Relaxed structures: Ge5Sn

Films of Ge5Sn with (11-20) faces were cut to different thicknesses. Hydrogen caps every broken bond. Indices refer to the conventional cell of the ordered crystal (P3m1). On the cubic axes of the simpler crystal in which Sn and Ge aren't told apart, (11-20) is of the type {110}. The in-plane lattice was held at the bulk's, and all atoms relaxed.

The (11-20) surface of Ge5Sn (P3m1), 4.1 Å film, hydrogen-capped, relaxed in PBEsol (GPAW):
24
Lattice="10.1186 0 0 0 7.1426 0 0 0 17.861" pbc="T T F"
H 9.814 6.867 6.46
H 9.755 2.723 6.643
H 2.882 0.493 6.718
H 6.336 1.888 6.717
H 3.117 4.178 6.654
H 6.096 5.355 6.66
Sn 9.286 5.976 7.842
Ge 0.117 3.548 7.881
Ge 3.387 1.214 8.011
Ge 5.829 1.17 8.012
Ge 2.554 3.514 7.953
Ge 6.669 6.016 7.957
Ge 5.829 4.742 9.849
Ge 6.669 2.444 9.904
Ge 3.387 4.785 9.85
Ge 2.554 7.086 9.908
Sn 9.286 2.405 10.019
Ge 0.117 7.12 9.98
H 2.882 4.065 11.143
H 6.336 5.459 11.144
H 3.117 0.607 11.207
H 6.096 1.784 11.201
H 9.755 6.294 11.218
H 9.814 3.296 11.401

The (11-20) surface of Ge5Sn (P3m1), 6.2 Å film, hydrogen-capped, relaxed in PBEsol (GPAW):
30
Lattice="10.1186 0 0 0 7.1426 0 0 0 19.9229" pbc="T T F"
H 9.733 6.895 6.43
H 9.838 2.719 6.576
H 2.869 0.525 6.719
H 6.343 1.851 6.721
H 3.197 4.214 6.722
H 6.03 5.319 6.727
Ge 0.145 3.562 7.825
Sn 9.258 5.964 7.807
Ge 3.383 1.216 8.027
Ge 5.828 1.164 8.032
Ge 2.584 3.539 7.996
Ge 6.639 5.988 8.006
Ge 6.671 2.41 9.961
Sn 9.31 2.403 9.961
Ge 5.838 4.747 9.961
Ge 3.369 4.775 9.961
Ge 0.087 7.095 9.961
Ge 2.544 7.116 9.961
Ge 3.383 1.216 11.896
Ge 5.828 1.164 11.891
Ge 2.584 3.539 11.927
Ge 6.639 5.988 11.917
Ge 0.145 3.562 12.098
Sn 9.258 5.964 12.116
H 2.869 0.525 13.204
H 6.343 1.851 13.202
H 3.197 4.214 13.2
H 6.03 5.319 13.196
H 9.838 2.719 13.347
H 9.733 6.895 13.493

The (11-20) surface of Ge5Sn (P3m1), 8.2 Å film, hydrogen-capped, relaxed in PBEsol (GPAW):
36
Lattice="10.1186 0 0 0 7.1426 0 0 0 21.9848" pbc="T T F"
H 9.683 6.886 6.372
H 9.88 2.718 6.537
H 2.854 0.525 6.749
H 6.366 1.854 6.754
H 3.221 4.222 6.751
H 6.004 5.314 6.758
Ge 0.151 3.565 7.796
Sn 9.254 5.961 7.77
Ge 3.389 1.223 8.047
Ge 2.589 3.547 8.017
Ge 6.635 5.981 8.029
Ge 5.828 1.16 8.052
Sn 9.294 2.397 9.922
Ge 0.103 7.108 9.91
Ge 6.654 2.399 9.997
Ge 3.365 4.772 9.999
Ge 5.84 4.752 10.001
Ge 2.559 7.13 9.991
Ge 3.365 1.201 11.985
Ge 5.84 1.181 11.983
Ge 2.559 3.558 11.994
Ge 6.654 5.97 11.988
Ge 0.103 3.537 12.075
Sn 9.294 5.968 12.063
Ge 5.828 4.731 13.932
Ge 3.389 4.794 13.938
Ge 6.635 2.41 13.956
Ge 2.589 7.118 13.968
Sn 9.254 2.389 14.215
Ge 0.151 7.136 14.189
H 3.221 0.651 15.234
H 6.004 1.743 15.227
H 2.854 4.096 15.236
H 6.366 5.425 15.231
H 9.88 6.289 15.448
H 9.683 3.315 15.612
